Relaxed structures: CoFe

Films of CoFe with (001) faces were cut to different thicknesses. Each has the bulk's composition, and bare surfaces. Indices refer to the conventional cell of the ordered crystal (P2/c). On the cubic axes of the simpler crystal in which Fe and Co aren't told apart, (001) is of the type {211}. The in-plane lattice was held at the bulk's, and all atoms relaxed.

CoFe (P2/c), spin-polarized, relaxed in PBEsol (GPAW):
{"group": "P2/c", "cell": {"a": 2.431, "b": 7.924, "c": 4.849, "beta": 109.5}, "sites": [["Co", "2c", 0, 0.5, 0], ["Co", "2f", 0.5, 0.2503, 0.25], ["Fe", "2a", 0, 0, 0], ["Fe", "2f", 0.5, 0.2521, 0.75]]}

The (001) surface of CoFe (P2/c), 3.4 Å film, spin-polarized, relaxed in PBEsol (GPAW):
6
Lattice="2.4308 0 0 0 7.9247 0 0 0 15.275" pbc="T T F"
Fe 0.744 5.899 6.51
Co 0.685 2.001 6.656
Fe 1.62 0 7.638
Co 1.62 3.962 7.638
Co 0.125 5.924 8.619
Fe 0.065 2.026 8.765

The (001) surface of CoFe (P2/c), 5.7 Å film, spin-polarized, relaxed in PBEsol (GPAW):
10
Lattice="2.4308 0 0 0 7.9247 0 0 0 17.55" pbc="T T F"
Co 0.722 2.022 6.612
Fe 0.707 5.894 6.557
Co 1.625 3.962 7.609
Fe 1.636 7.923 7.563
Fe 2.431 1.973 8.775
Co 2.431 5.958 8.775
Co 0.805 3.962 9.941
Fe 0.794 7.923 9.987
Co 1.709 2.022 10.938
Fe 1.724 5.894 10.993

The (001) surface of CoFe (P2/c), 8.0 Å film, spin-polarized, relaxed in PBEsol (GPAW):
14
Lattice="2.4308 0 0 0 7.9247 0 0 0 19.825" pbc="T T F"
Co 0.702 2.046 6.631
Fe 0.714 5.887 6.58
Fe 1.65 0.013 7.54
Co 1.733 3.949 7.59
Fe 0.006 1.982 8.786
Co 2.429 5.951 8.769
Fe 0.81 0 9.913
Co 0.81 3.962 9.913
Fe 1.614 5.943 11.039
Co 1.621 1.974 11.056
Co 2.318 3.976 12.235
Fe 2.401 7.912 12.285
Fe 0.906 2.038 13.245
Co 0.918 5.878 13.194
